Crystal record: Cu3SiTe4 (I-42m)

The starting structure is a calculated one from the Alexandria database (agm006048466).

Method
VASP relaxed the cell in PBEsol, with PBE PAW potentials (Si, Cu, Te), a 500 eV cutoff, Gaussian smearing of 0.1 eV. A copy was also relaxed with the machine-learned potential PET-OMat-S.

Computing times, on virtual CPUs of a shared Intel Xeon server
Method | k-points | One run
PBEsol (VASP) | 8×8×8 | not given
r2SCAN (GPAW) | 8×8×8 | 8.1 min on 8 CPUs
TM (VASP) | 8×8×8 | not given
HSE06 (VASP) | 6×6×6 | not given
PET-OMat-S | n/a | under 1 s on 1 CPU
One run is the wall time to compute the 8-atom cell from scratch, at fixed geometry with those k-points, plus any analysis of its bands, orbitals and charges, which differs between methods. HSE06 (VASP) takes its exact exchange from every second k-point along each axis.

The density of states is a broadened average over interpolated bands, and can be 20% or more from the value at the Fermi level itself.

Structure
The crystal is tetragonal (I-42m). Its primitive cell in extended XYZ format, in Å:
8
Lattice="-2.9195 2.9195 5.8822 2.9195 -2.9195 5.8822 2.9195 2.9195 -5.8822" pbc="T T T"
Si 0 0 5.882
Cu 0 0 0
Cu 2.92 0 2.941
Cu 0 2.92 2.941
Te -1.472 1.472 7.379
Te 1.472 1.472 4.386
Te 1.472 -1.472 7.379
Te 1.448 1.448 -1.496

Properties
Method | Formation energy (eV/atom) | Volume per atom (Å³) | Bulk modulus (GPa) | Density of states at E_F (states/eV per atom)
PBEsol | −0.068 | 25.07 | n/a | 0.45
PET-OMat-S | −0.108 | 26.17 | 54 | n/a

It has no band gap in PBEsol, and the states at the Fermi level are mainly Te p and Cu d. It has none in HSE06 either.

Stability
At 0 K, PET-OMat-S finds no imaginary vibration in a supercell of 64 atoms.